Relaxed structures: HfMoS3Te

One point defect at a time was put into HfMoS3Te: S vacancy (site 3 of 3); Te vacancy. The perfect cell has 24 atoms. Its lattice was held, and the atoms relaxed.

HfMoS3Te (P3m1), relaxed in rev-vdW-DF2 (Quantum ESPRESSO):
{"group": "P3m1", "cell": {"a": 3.439, "c": 12.547}, "sites": [["Hf", "1a", 0, 0, 0.2423], ["Mo", "1b", "1/3", "2/3", 0.7698], ["S", "1a", 0, 0, 0.8829], ["S", "1b", "1/3", "2/3", 0.1171], ["S", "1b", "1/3", "2/3", 0.3698], ["Te", "1a", 0, 0, 0.6181]]}

A neutral S vacancy (site 3 of 3) in HfMoS3Te (P3m1), 24-atom cell, relaxed in rev-vdW-DF2 (Quantum ESPRESSO):
{"group": "P3m1", "cell": {"a": 6.879, "c": 12.547}, "sites": [["Hf", "1a", 0, 0, 0.2402], ["Hf", "3d", 0.0001, 0.5, 0.2428], ["Mo", "1c", "2/3", "1/3", 0.7674], ["Mo", "3d", 0.1695, 0.339, 0.7706], ["S", "1c", "2/3", "1/3", 0.1171], ["S", "1c", "2/3", "1/3", 0.3699], ["S", "3d", 0.1664, 0.3327, 0.3695], ["S", "3d", 0.1667, 0.3334, 0.1165], ["S", "3d", 0.5013, 0.0025, 0.881], ["Te", "1a", 0, 0, 0.627], ["Te", "3d", 0.005, 0.5025, 0.6173]]}

A neutral Te vacancy in HfMoS3Te (P3m1), 24-atom cell, relaxed in rev-vdW-DF2 (Quantum ESPRESSO):
{"group": "P3m1", "cell": {"a": 6.879, "c": 12.547}, "sites": [["Hf", "1a", 0, 0, 0.2457], ["Hf", "3d", 0.0002, 0.5001, 0.2413], ["Mo", "1c", "2/3", "1/3", 0.7717], ["Mo", "3d", 0.1644, 0.3287, 0.7705], ["S", "1a", 0, 0, 0.8798], ["S", "1c", "2/3", "1/3", 0.1159], ["S", "1c", "2/3", "1/3", 0.3686], ["S", "3d", 0.0078, 0.5039, 0.8829], ["S", "3d", 0.1657, 0.3315, 0.1172], ["S", "3d", 0.1674, 0.3348, 0.37], ["Te", "3d", 0.5011, 0.0022, 0.6189]]}
